Relaxed structures: Ge3N4

Biaxial strain was applied to Ge3N4 in the (10-10) plane. Positive strain is tensile. The atoms and the rest of the lattice relaxed, so that the only stress is the imposed one.

Ge3N4 (P63/m), -1% biaxial strain in the (10-10) plane, relaxed in r2SCAN:
{"group": "P2_1/m", "cell": {"a": 7.963, "b": 3.049, "c": 8.073, "beta": 119.54}, "sites": [["Ge", "2e", 0.17, 0.25, 0.7658], ["Ge", "2e", 0.2389, 0.25, 0.4112], ["Ge", "2e", 0.4047, 0.75, 0.1704], ["N", "2e", 0.0252, 0.75, 0.6957], ["N", "2e", 0.3069, 0.75, 0.3345], ["N", "2e", 0.3272, 0.25, 0.0265], ["N", "2e", 0.3345, 0.25, 0.669]]}

Ge3N4 (P63/m), -1% biaxial strain in the (10-10) plane, relaxed in PBEsol:
{"group": "P2_1/m", "cell": {"a": 7.976, "b": 3.054, "c": 8.087, "beta": 119.54}, "sites": [["Ge", "2e", 0.168, 0.25, 0.7636], ["Ge", "2e", 0.2414, 0.25, 0.4117], ["Ge", "2e", 0.4051, 0.75, 0.1685], ["N", "2e", 0.0231, 0.75, 0.6939], ["N", "2e", 0.309, 0.75, 0.3344], ["N", "2e", 0.3269, 0.25, 0.0245], ["N", "2e", 0.3344, 0.25, 0.6691]]}

Ge3N4 (P63/m), -2% biaxial strain in the (10-10) plane, relaxed in r2SCAN:
{"group": "P2_1/m", "cell": {"a": 7.883, "b": 3.019, "c": 8.101, "beta": 119.08}, "sites": [["Ge", "2e", 0.1685, 0.25, 0.7667], ["Ge", "2e", 0.2428, 0.25, 0.4163], ["Ge", "2e", 0.403, 0.75, 0.1696], ["N", "2e", 0.0226, 0.75, 0.6942], ["N", "2e", 0.311, 0.75, 0.3383], ["N", "2e", 0.3236, 0.25, 0.0254], ["N", "2e", 0.3356, 0.25, 0.6715]]}

Ge3N4 (P63/m), -2% biaxial strain in the (10-10) plane, relaxed in PBEsol:
{"group": "P2_1/m", "cell": {"a": 7.895, "b": 3.023, "c": 8.118, "beta": 119.07}, "sites": [["Ge", "2e", 0.1665, 0.25, 0.7646], ["Ge", "2e", 0.2455, 0.25, 0.417], ["Ge", "2e", 0.4033, 0.75, 0.1677], ["N", "2e", 0.0203, 0.75, 0.6924], ["N", "2e", 0.3134, 0.75, 0.3385], ["N", "2e", 0.3231, 0.25, 0.0235], ["N", "2e", 0.3356, 0.25, 0.6717]]}

Ge3N4 (P63/m), -3% biaxial strain in the (10-10) plane, relaxed in r2SCAN:
{"group": "P2_1/m", "cell": {"a": 7.802, "b": 2.988, "c": 8.129, "beta": 118.61}, "sites": [["Ge", "2e", 0.1671, 0.25, 0.7677], ["Ge", "2e", 0.2467, 0.25, 0.4214], ["Ge", "2e", 0.4011, 0.75, 0.1689], ["N", "2e", 0.02, 0.75, 0.6926], ["N", "2e", 0.3151, 0.75, 0.3422], ["N", "2e", 0.3196, 0.25, 0.0245], ["N", "2e", 0.3369, 0.25, 0.6742]]}

Ge3N4 (P63/m), -3% biaxial strain in the (10-10) plane, relaxed in PBEsol:
{"group": "P2_1/m", "cell": {"a": 7.815, "b": 2.992, "c": 8.148, "beta": 118.6}, "sites": [["Ge", "2e", 0.1649, 0.25, 0.7657], ["Ge", "2e", 0.2496, 0.25, 0.4223], ["Ge", "2e", 0.4014, 0.75, 0.167], ["N", "2e", 0.0175, 0.75, 0.6907], ["N", "2e", 0.3177, 0.75, 0.3424], ["N", "2e", 0.3191, 0.25, 0.0225], ["N", "2e", 0.3368, 0.25, 0.6745]]}

Ge3N4 (P63/m), -3% biaxial strain in the (10-10) plane, other dimensions held, relaxed in r2SCAN:
{"group": "P2_1/m", "cell": {"a": 7.802, "b": 2.988, "c": 7.984, "beta": 119.25}, "sites": [["Ge", "2e", 0.1652, 0.25, 0.7628], ["Ge", "2e", 0.246, 0.25, 0.4161], ["Ge", "2e", 0.4032, 0.75, 0.1664], ["N", "2e", 0.0193, 0.75, 0.6912], ["N", "2e", 0.313, 0.75, 0.3371], ["N", "2e", 0.3224, 0.25, 0.0223], ["N", "2e", 0.3356, 0.25, 0.6717]]}

Ge3N4 (P63/m), -3% biaxial strain in the (10-10) plane, other dimensions held, relaxed in PBEsol:
{"group": "P2_1/m", "cell": {"a": 7.815, "b": 2.992, "c": 7.997, "beta": 119.25}, "sites": [["Ge", "2e", 0.1625, 0.25, 0.76], ["Ge", "2e", 0.2494, 0.25, 0.4168], ["Ge", "2e", 0.4036, 0.75, 0.164], ["N", "2e", 0.0165, 0.75, 0.689], ["N", "2e", 0.3157, 0.75, 0.337], ["N", "2e", 0.3217, 0.25, 0.0198], ["N", "2e", 0.3355, 0.25, 0.6719]]}
